Crystal record: NiCo2Cu2Al (Imm2)

This crystal was built from IrCo2Cu2Al (Cm; itself made from Al2Cu by substitution) by replacing Ir by Ni.

Method
The geometry is from r2SCAN (our DFT code, 500 eV cutoff) under symmetry constraints. Single-point runs followed with the hybrid HSE06 (our DFT code). Values from PBEsol (our DFT code) follow a separate relaxation.

Computing times, on virtual CPUs of a shared AMD EPYC server
Method | k-points | One run
r2SCAN (our DFT code) | 10×10×10 | 2 min on 2 CPUs
r2SCAN (VASP) | 10×10×10 | not given
PBEsol (our DFT code) | 10×10×10 | 2.1 min on 1 CPU
r2SCAN+rVV10 (our DFT code) | 10×10×10 | 2 min on 1 CPU
HSE06 (our DFT code) | 8×8×8 | 3.1 min on 8 CPUs
HSEsol (our DFT code) | 8×8×8 | 2.6 min on 8 CPUs
PBEsol+DMFT (w2dynamics) | 10×10×10 | not given
One run is the wall time to compute the 6-atom cell from scratch, at fixed geometry with those k-points, plus any analysis of its bands, orbitals and charges, which differs between methods. DMFT's k-points and times are for primitive cells, which can have fewer atoms, and one run covers its bands and all the iterations of its loop.

A machine-learned potential finds that this structure, once disturbed, distorts and gains at least 75 meV per atom. r2SCAN tends to overstate a metal's moments. HSE06 tends to make a metal's bands too wide and its moments too large, so a GGA is often nearer to measurement. The density of states is a broadened average over interpolated bands, and can be 20% or more from the value at the Fermi level itself. Bulk NiCo2Cu2Al was computed with parallel spins. At its relaxed geometry under PBEsol, the lower of two antiparallel starts ends within 15 meV per magnetic atom, so the true order is left open. That test may not hold for r2SCAN, which finds much larger moments.

Properties
Property | r2SCAN | HSE06 | PBEsol
Formation energy (eV/atom) | 0.014 | n/a | 0.012
Spin moment per atom (μB) | 0.61 | 0.78 | 0.46
Volume per atom (Å³) | 11.56 | n/a | 11.31
Density of states at E_F (states/eV per atom) | 0.56 | 0.35 | 0.91

It has no band gap in r2SCAN, and the states at the Fermi level are mainly Co d and Ni d. It has none in HSE06 or HSEsol either. Dynamical mean-field theory (PBEsol+DMFT in w2dynamics; U = 7.3 eV and J = 0.88 eV on Co d; U = 8.5 eV and J = 0.93 eV on Ni d) describes the paramagnet at 600 K. Such results depend on U and J. The paramagnet is a Fermi liquid. It has a mass enhancement of 2.5 and unscreened d moments of up to 1.0 μB.

Stability
At 0 K, the machine-learned potential PET-OMat-S finds it unstable, with imaginary vibration at the zone centre (down to 105i cm⁻¹).

Structure
data_NiCo2Cu2Al
_symmetry_space_group_name_H-M 'Imm2'
_symmetry_Int_Tables_number 44
_cell_length_a 4.061
_cell_length_b 4.828
_cell_length_c 7.075
_cell_angle_alpha 90
_cell_angle_beta 90
_cell_angle_gamma 90
loop_
_atom_site_label
_atom_site_fract_x
_atom_site_fract_y
_atom_site_fract_z
Al1 0 0 0.3364
Co1 0 0 0.6764
Co2 0.5 0 0.1567
Cu1 0 0.2503 0.0001
Ni1 0 0.5 0.3304